Relaxed structures: WMoO6

In WMoO6, every W atom was replaced by Cr, Te or Re. Each began in the structure of WMoO6, and the atoms and the lattice relaxed within its symmetry.

TeMoO6 (P4mm), unstable to distortion according to a learned potential, relaxed in PBEsol (VASP):
{"group": "P4mm", "cell": {"a": 5.33, "c": 3.846}, "sites": [["Mo", "1a", 0, 0, 0.9491], ["O", "1a", 0, 0, 0.5016], ["O", "1b", 0.5, 0.5, 0.507], ["O", "4d", 0.2481, 0.2481, 0.0087], ["Te", "1b", 0.5, 0.5, 0.0077]]}

ReMoO6 (P4mm), held on the lattice of WMoO6, relaxed in PBEsol (VASP):
{"group": "P4mm", "cell": {"a": 5.305, "c": 3.964}, "sites": [["Mo", "1a", 0, 0, 0.9401], ["O", "1a", 0, 0, 0.4973], ["O", "1b", 0.5, 0.5, 0.5046], ["O", "4d", 0.2521, 0.2521, 0.0006], ["Re", "1b", 0.5, 0.5, 0.0558]]}
